Relaxed structures: MnCo2Pt9

In MnCo2Pt9, every Co atom was replaced by Fe or Pd. Each began in the structure of MnCo2Pt9, and the atoms and the lattice relaxed within its symmetry.

MnCo2Pt9 (P4/mmm), spin-polarized, relaxed in r2SCAN:
{"group": "P4/mmm", "cell": {"a": 3.879, "c": 11.68}, "sites": [["Co", "2g", 0, 0, 0.3351], ["Mn", "1a", 0, 0, 0], ["Pt", "1c", 0.5, 0.5, 0], ["Pt", "2e", 0, 0.5, 0.5], ["Pt", "2h", 0.5, 0.5, 0.3346], ["Pt", "4i", 0, 0.5, 0.1695]]}

MnFe2Pt9 (P4/mmm), spin-polarized, not the ground state, relaxed in r2SCAN:
{"group": "P4/mmm", "cell": {"a": 3.892, "c": 11.72}, "sites": [["Fe", "2g", 0, 0, 0.3326], ["Mn", "1a", 0, 0, 0], ["Pt", "1c", 0.5, 0.5, 0], ["Pt", "2e", 0, 0.5, 0.5], ["Pt", "2h", 0.5, 0.5, 0.3349], ["Pt", "4i", 0, 0.5, 0.1699]]}

MnFe2Pt9 (P4/mmm), spin-polarized, not the ground state, relaxed in PBEsol:
{"group": "P4/mmm", "cell": {"a": 3.86, "c": 11.616}, "sites": [["Fe", "2g", 0, 0, 0.333], ["Mn", "1a", 0, 0, 0], ["Pt", "1c", 0.5, 0.5, 0], ["Pt", "2e", 0, 0.5, 0.5], ["Pt", "2h", 0.5, 0.5, 0.3345], ["Pt", "4i", 0, 0.5, 0.1687]]}

MnFe2Pt9 (P4/mmm), spin-polarized, not the ground state, relaxed in HSE06:
{"group": "P4/mmm", "cell": {"a": 3.902, "c": 11.692}, "sites": [["Fe", "2g", 0, 0, 0.3322], ["Mn", "1a", 0, 0, 0], ["Pt", "1c", 0.5, 0.5, 0], ["Pt", "2e", 0, 0.5, 0.5], ["Pt", "2h", 0.5, 0.5, 0.3351], ["Pt", "4i", 0, 0.5, 0.1707]]}

MnFe2Pt9 (P4/mmm), spin-polarized, not the ground state, relaxed in HSE03:
{"group": "P4/mmm", "cell": {"a": 3.903, "c": 11.702}, "sites": [["Fe", "2g", 0, 0, 0.3322], ["Mn", "1a", 0, 0, 0], ["Pt", "1c", 0.5, 0.5, 0], ["Pt", "2e", 0, 0.5, 0.5], ["Pt", "2h", 0.5, 0.5, 0.3351], ["Pt", "4i", 0, 0.5, 0.1707]]}

MnPd2Pt9 (P4/mmm), spin-polarized, relaxed in PBEsol:
{"group": "P4/mmm", "cell": {"a": 3.889, "c": 11.699}, "sites": [["Mn", "1a", 0, 0, 0], ["Pd", "2g", 0, 0, 0.333], ["Pt", "1c", 0.5, 0.5, 0], ["Pt", "2e", 0, 0.5, 0.5], ["Pt", "2h", 0.5, 0.5, 0.3306], ["Pt", "4i", 0, 0.5, 0.1623]]}

MnPd2Pt9 (P4/mmm), spin-polarized, relaxed in HSE06 (doubtful):
{"group": "P4/mmm", "cell": {"a": 3.914, "c": 11.853}, "sites": [["Mn", "1a", 0, 0, 0], ["Pd", "2g", 0, 0, 0.3378], ["Pt", "1c", 0.5, 0.5, 0], ["Pt", "2e", 0, 0.5, 0.5], ["Pt", "2h", 0.5, 0.5, 0.3307], ["Pt", "4i", 0, 0.5, 0.1652]]}

MnPd2Pt9 (P4/mmm), spin-polarized, relaxed in HSE03 (doubtful):
{"group": "P4/mmm", "cell": {"a": 3.912, "c": 11.872}, "sites": [["Mn", "1a", 0, 0, 0], ["Pd", "2g", 0, 0, 0.3377], ["Pt", "1c", 0.5, 0.5, 0], ["Pt", "2e", 0, 0.5, 0.5], ["Pt", "2h", 0.5, 0.5, 0.331], ["Pt", "4i", 0, 0.5, 0.1652]]}

MnPd2Pt9 (P4/mmm), held on the lattice of MnCo2Pt9, spin-polarized, relaxed in r2SCAN:
{"group": "P4/mmm", "cell": {"a": 3.879, "c": 11.681}, "sites": [["Mn", "1a", 0, 0, 0], ["Pd", "2g", 0, 0, 0.3336], ["Pt", "1c", 0.5, 0.5, 0], ["Pt", "2e", 0, 0.5, 0.5], ["Pt", "2h", 0.5, 0.5, 0.3311], ["Pt", "4i", 0, 0.5, 0.1633]]}

MnPd2Pt9 (P4/mmm), held on the lattice of MnCo2Pt9, spin-polarized, relaxed in PBEsol:
{"group": "P4/mmm", "cell": {"a": 3.842, "c": 11.565}, "sites": [["Mn", "1a", 0, 0, 0], ["Pd", "2g", 0, 0, 0.3327], ["Pt", "1c", 0.5, 0.5, 0], ["Pt", "2e", 0, 0.5, 0.5], ["Pt", "2h", 0.5, 0.5, 0.3306], ["Pt", "4i", 0, 0.5, 0.1621]]}

MnPd2Pt9 (P4/mmm), held on the lattice of MnCo2Pt9, spin-polarized, relaxed in HSE06 (doubtful):
{"group": "P4/mmm", "cell": {"a": 3.889, "c": 11.713}, "sites": [["Mn", "1a", 0, 0, 0], ["Pd", "2g", 0, 0, 0.3374], ["Pt", "1c", 0.5, 0.5, 0], ["Pt", "2e", 0, 0.5, 0.5], ["Pt", "2h", 0.5, 0.5, 0.3309], ["Pt", "4i", 0, 0.5, 0.165]]}

MnPd2Pt9 (P4/mmm), held on the lattice of MnCo2Pt9, spin-polarized, relaxed in HSE03 (doubtful):
{"group": "P4/mmm", "cell": {"a": 3.891, "c": 11.714}, "sites": [["Mn", "1a", 0, 0, 0], ["Pd", "2g", 0, 0, 0.337], ["Pt", "1c", 0.5, 0.5, 0], ["Pt", "2e", 0, 0.5, 0.5], ["Pt", "2h", 0.5, 0.5, 0.3311], ["Pt", "4i", 0, 0.5, 0.165]]}
